Relaxed structures: Ca2HfTaN4

In Ca2HfTaN4, every Ta atom was replaced by V or Nb. Each began in the structure of Ca2HfTaN4, and the atoms and the lattice relaxed within its symmetry.

Ca2HfTaN4 (P2/m), relaxed in BEEF-vdW (VASP):
{"group": "P2/m", "cell": {"a": 5.606, "b": 3.235, "c": 5.89, "beta": 108.41}, "sites": [["Ca", "1a", 0, 0, 0], ["Ca", "1e", 0.5, 0.5, 0], ["Hf", "1f", 0, 0.5, 0.5], ["N", "2m", 0.2449, 0, 0.7118], ["N", "2n", 0.268, 0.5, 0.2873], ["Ta", "1g", 0.5, 0, 0.5]]}

Ca2HfTaN4 (P2/m), relaxed in r2SCAN+rVV10 (our DFT code):
{"group": "P2/m", "cell": {"a": 5.563, "b": 3.21, "c": 5.838, "beta": 108.44}, "sites": [["Ca", "1a", 0, 0, 0], ["Ca", "1e", 0.5, 0.5, 0], ["Hf", "1f", 0, 0.5, 0.5], ["N", "2m", 0.2457, 0, 0.712], ["N", "2n", 0.2689, 0.5, 0.2877], ["Ta", "1g", 0.5, 0, 0.5]]}

Ca2HfVN4 (P2/m), unstable to distortion according to a learned potential, relaxed in PBEsol (our DFT code):
{"group": "P2/m", "cell": {"a": 5.423, "b": 3.144, "c": 5.75, "beta": 108.18}, "sites": [["Ca", "1a", 0, 0, 0], ["Ca", "1e", 0.5, 0.5, 0], ["Hf", "1f", 0, 0.5, 0.5], ["N", "2m", 0.2501, 0, 0.7108], ["N", "2n", 0.2744, 0.5, 0.2916], ["V", "1g", 0.5, 0, 0.5]]}

Ca2HfVN4 (P2/m), unstable to distortion according to a learned potential, relaxed in BEEF-vdW (VASP):
{"group": "P2/m", "cell": {"a": 5.497, "b": 3.19, "c": 5.823, "beta": 108.21}, "sites": [["Ca", "1a", 0, 0, 0], ["Ca", "1e", 0.5, 0.5, 0], ["Hf", "1f", 0, 0.5, 0.5], ["N", "2m", 0.2479, 0, 0.7101], ["N", "2n", 0.2724, 0.5, 0.2914], ["V", "1g", 0.5, 0, 0.5]]}

Ca2HfVN4 (P2/m), unstable to distortion according to a learned potential, relaxed in r2SCAN+rVV10 (our DFT code) (doubtful: a missing or small moment may come from starting with too little spin, or none):
{"group": "P2/m", "cell": {"a": 5.445, "b": 3.161, "c": 5.772, "beta": 108.18}, "sites": [["Ca", "1a", 0, 0, 0], ["Ca", "1e", 0.5, 0.5, 0], ["Hf", "1f", 0, 0.5, 0.5], ["N", "2m", 0.2496, 0, 0.7099], ["N", "2n", 0.2731, 0.5, 0.2914], ["V", "1g", 0.5, 0, 0.5]]}

Ca2HfVN4 (P2/m), unstable to distortion according to a learned potential, relaxed in HSE06 (our DFT code) (doubtful: a missing or small moment may come from starting with too little spin, or none):
{"group": "P2/m", "cell": {"a": 5.432, "b": 3.172, "c": 5.77, "beta": 108.03}, "sites": [["Ca", "1a", 0, 0, 0], ["Ca", "1e", 0.5, 0.5, 0], ["Hf", "1f", 0, 0.5, 0.5], ["N", "2m", 0.2535, 0, 0.7063], ["N", "2n", 0.2717, 0.5, 0.2903], ["V", "1g", 0.5, 0, 0.5]]}

Ca2HfNbN4 (P2/m), relaxed in PBEsol (our DFT code):
{"group": "P2/m", "cell": {"a": 5.549, "b": 3.199, "c": 5.817, "beta": 108.44}, "sites": [["Ca", "1a", 0, 0, 0], ["Ca", "1e", 0.5, 0.5, 0], ["Hf", "1f", 0, 0.5, 0.5], ["N", "2m", 0.2443, 0, 0.7136], ["N", "2n", 0.2665, 0.5, 0.2856], ["Nb", "1g", 0.5, 0, 0.5]]}

Ca2HfNbN4 (P2/m), relaxed in BEEF-vdW (VASP):
{"group": "P2/m", "cell": {"a": 5.615, "b": 3.238, "c": 5.89, "beta": 108.4}, "sites": [["Ca", "1a", 0, 0, 0], ["Ca", "1e", 0.5, 0.5, 0], ["Hf", "1f", 0, 0.5, 0.5], ["N", "2m", 0.2431, 0, 0.7124], ["N", "2n", 0.2653, 0.5, 0.2858], ["Nb", "1g", 0.5, 0, 0.5]]}

Ca2HfNbN4 (P2/m), relaxed in r2SCAN+rVV10 (our DFT code):
{"group": "P2/m", "cell": {"a": 5.575, "b": 3.215, "c": 5.84, "beta": 108.44}, "sites": [["Ca", "1a", 0, 0, 0], ["Ca", "1e", 0.5, 0.5, 0], ["Hf", "1f", 0, 0.5, 0.5], ["N", "2m", 0.2437, 0, 0.7128], ["N", "2n", 0.2658, 0.5, 0.2859], ["Nb", "1g", 0.5, 0, 0.5]]}

Ca2HfNbN4 (P2/m), relaxed in HSE06 (our DFT code):
{"group": "P2/m", "cell": {"a": 5.573, "b": 3.212, "c": 5.848, "beta": 108.37}, "sites": [["Ca", "1a", 0, 0, 0], ["Ca", "1e", 0.5, 0.5, 0], ["Hf", "1f", 0, 0.5, 0.5], ["N", "2m", 0.2451, 0, 0.7115], ["N", "2n", 0.2667, 0.5, 0.2866], ["Nb", "1g", 0.5, 0, 0.5]]}

Ca2HfVN4 (P2/m), held on the lattice of Ca2HfTaN4, spin-polarized, relaxed in r2SCAN (our DFT code):
{"group": "P2/m", "cell": {"a": 5.576, "b": 3.218, "c": 5.854, "beta": 108.43}, "sites": [["Ca", "1a", 0, 0, 0], ["Ca", "1e", 0.5, 0.5, 0], ["Hf", "1f", 0, 0.5, 0.5], ["N", "2m", 0.2454, 0, 0.7084], ["N", "2n", 0.2718, 0.5, 0.2951], ["V", "1g", 0.5, 0, 0.5]]}

Ca2HfVN4 (P2/m), held on the lattice of Ca2HfTaN4, spin-polarized, relaxed in PBEsol (our DFT code):
{"group": "P2/m", "cell": {"a": 5.543, "b": 3.197, "c": 5.817, "beta": 108.44}, "sites": [["Ca", "1a", 0, 0, 0], ["Ca", "1e", 0.5, 0.5, 0], ["Hf", "1f", 0, 0.5, 0.5], ["N", "2m", 0.2473, 0, 0.7093], ["N", "2n", 0.2748, 0.5, 0.294], ["V", "1g", 0.5, 0, 0.5]]}

Ca2HfVN4 (P2/m), held on the lattice of Ca2HfTaN4, spin-polarized, relaxed in BEEF-vdW (VASP):
{"group": "P2/m", "cell": {"a": 5.606, "b": 3.235, "c": 5.89, "beta": 108.41}, "sites": [["Ca", "1a", 0, 0, 0], ["Ca", "1e", 0.5, 0.5, 0], ["Hf", "1f", 0, 0.5, 0.5], ["N", "2m", 0.242, 0, 0.7109], ["N", "2n", 0.274, 0.5, 0.2951], ["V", "1g", 0.5, 0, 0.5]]}

Ca2HfVN4 (P2/m), held on the lattice of Ca2HfTaN4, spin-polarized, relaxed in r2SCAN+rVV10 (our DFT code):
{"group": "P2/m", "cell": {"a": 5.563, "b": 3.21, "c": 5.838, "beta": 108.44}, "sites": [["Ca", "1a", 0, 0, 0], ["Ca", "1e", 0.5, 0.5, 0], ["Hf", "1f", 0, 0.5, 0.5], ["N", "2m", 0.2456, 0, 0.7089], ["N", "2n", 0.272, 0.5, 0.2948], ["V", "1g", 0.5, 0, 0.5]]}

Ca2HfVN4 (P2/m), held on the lattice of Ca2HfTaN4, spin-polarized, relaxed in HSE06 (our DFT code):
{"group": "P2/m", "cell": {"a": 5.57, "b": 3.212, "c": 5.849, "beta": 108.41}, "sites": [["Ca", "1a", 0, 0, 0], ["Ca", "1e", 0.5, 0.5, 0], ["Hf", "1f", 0, 0.5, 0.5], ["N", "2m", 0.249, 0, 0.7058], ["N", "2n", 0.2712, 0.5, 0.2949], ["V", "1g", 0.5, 0, 0.5]]}
